Relaxed structures: CrAl3

In CrAl3, every Al atom was replaced by Cu or Ag. Each began in the structure of CrAl3, and the atoms and the lattice relaxed within its symmetry.

CrAl3 (I4/mmm), spin-polarized, relaxed in r2SCAN (our DFT code):
{"group": "I4/mmm", "cell": {"a": 3.823, "c": 8.046}, "sites": [["Al", "2b", 0, 0, 0.5], ["Al", "4d", 0, 0.5, 0.25], ["Cr", "2a", 0, 0, 0]]}

CrAl3 (I4/mmm), spin-polarized, relaxed in r2SCAN+rVV10 (our DFT code):
{"group": "I4/mmm", "cell": {"a": 3.816, "c": 8.033}, "sites": [["Al", "2b", 0, 0, 0.5], ["Al", "4d", 0, 0.5, 0.25], ["Cr", "2a", 0, 0, 0]]}

CrAl3 (I4/mmm), spin-polarized, relaxed in mBEEF (VASP):
{"group": "I4/mmm", "cell": {"a": 3.821, "c": 8.023}, "sites": [["Al", "2b", 0, 0, 0.5], ["Al", "4d", 0, 0.5, 0.25], ["Cr", "2a", 0, 0, 0]]}

CrCu3 (I4/mmm), spin-polarized, relaxed in r2SCAN (our DFT code):
{"group": "I4/mmm", "cell": {"a": 3.725, "c": 7.127}, "sites": [["Cr", "2a", 0, 0, 0], ["Cu", "2b", 0, 0, 0.5], ["Cu", "4d", 0, 0.5, 0.25]]}

CrCu3 (I4/mmm), spin-polarized, relaxed in r2SCAN+rVV10 (our DFT code):
{"group": "I4/mmm", "cell": {"a": 3.708, "c": 7.097}, "sites": [["Cr", "2a", 0, 0, 0], ["Cu", "2b", 0, 0, 0.5], ["Cu", "4d", 0, 0.5, 0.25]]}

CrCu3 (I4/mmm), spin-polarized, relaxed in mBEEF (VASP):
{"group": "I4/mmm", "cell": {"a": 3.715, "c": 7.131}, "sites": [["Cr", "2a", 0, 0, 0], ["Cu", "2b", 0, 0, 0.5], ["Cu", "4d", 0, 0.5, 0.25]]}

CrAg3 (I4/mmm), spin-polarized, relaxed in r2SCAN (our DFT code):
{"group": "I4/mmm", "cell": {"a": 4.138, "c": 7.954}, "sites": [["Ag", "2b", 0, 0, 0.5], ["Ag", "4d", 0, 0.5, 0.25], ["Cr", "2a", 0, 0, 0]]}

CrAg3 (I4/mmm), spin-polarized, relaxed in PBEsol (our DFT code):
{"group": "I4/mmm", "cell": {"a": 4.07, "c": 7.86}, "sites": [["Ag", "2b", 0, 0, 0.5], ["Ag", "4d", 0, 0.5, 0.25], ["Cr", "2a", 0, 0, 0]]}

CrAg3 (I4/mmm), spin-polarized, relaxed in LDA (VASP):
{"group": "I4/mmm", "cell": {"a": 4.014, "c": 7.751}, "sites": [["Ag", "2b", 0, 0, 0.5], ["Ag", "4d", 0, 0.5, 0.25], ["Cr", "2a", 0, 0, 0]]}

CrAg3 (I4/mmm), spin-polarized, relaxed in r2SCAN+rVV10 (our DFT code):
{"group": "I4/mmm", "cell": {"a": 4.108, "c": 7.914}, "sites": [["Ag", "2b", 0, 0, 0.5], ["Ag", "4d", 0, 0.5, 0.25], ["Cr", "2a", 0, 0, 0]]}

CrAg3 (I4/mmm), spin-polarized, relaxed in mBEEF (VASP):
{"group": "I4/mmm", "cell": {"a": 4.139, "c": 7.958}, "sites": [["Ag", "2b", 0, 0, 0.5], ["Ag", "4d", 0, 0.5, 0.25], ["Cr", "2a", 0, 0, 0]]}

CrAg3 (I4/mmm), spin-polarized, relaxed in HSE06 (our DFT code):
{"group": "I4/mmm", "cell": {"a": 4.152, "c": 8.144}, "sites": [["Ag", "2b", 0, 0, 0.5], ["Ag", "4d", 0, 0.5, 0.25], ["Cr", "2a", 0, 0, 0]]}

CrCu3 (I4/mmm), held on the lattice of CrAl3, spin-polarized, relaxed in r2SCAN (our DFT code):
{"group": "I4/mmm", "cell": {"a": 3.823, "c": 8.047}, "sites": [["Cr", "2a", 0, 0, 0], ["Cu", "2b", 0, 0, 0.5], ["Cu", "4d", 0, 0.5, 0.25]]}

CrCu3 (I4/mmm), held on the lattice of CrAl3, spin-polarized, relaxed in PBEsol (our DFT code):
{"group": "I4/mmm", "cell": {"a": 3.76, "c": 7.997}, "sites": [["Cr", "2a", 0, 0, 0], ["Cu", "2b", 0, 0, 0.5], ["Cu", "4d", 0, 0.5, 0.25]]}

CrCu3 (I4/mmm), held on the lattice of CrAl3, spin-polarized, relaxed in r2SCAN+rVV10 (our DFT code):
{"group": "I4/mmm", "cell": {"a": 3.816, "c": 8.033}, "sites": [["Cr", "2a", 0, 0, 0], ["Cu", "2b", 0, 0, 0.5], ["Cu", "4d", 0, 0.5, 0.25]]}

CrCu3 (I4/mmm), held on the lattice of CrAl3, spin-polarized, relaxed in mBEEF (VASP):
{"group": "I4/mmm", "cell": {"a": 3.82, "c": 8.023}, "sites": [["Cr", "2a", 0, 0, 0], ["Cu", "2b", 0, 0, 0.5], ["Cu", "4d", 0, 0.5, 0.25]]}
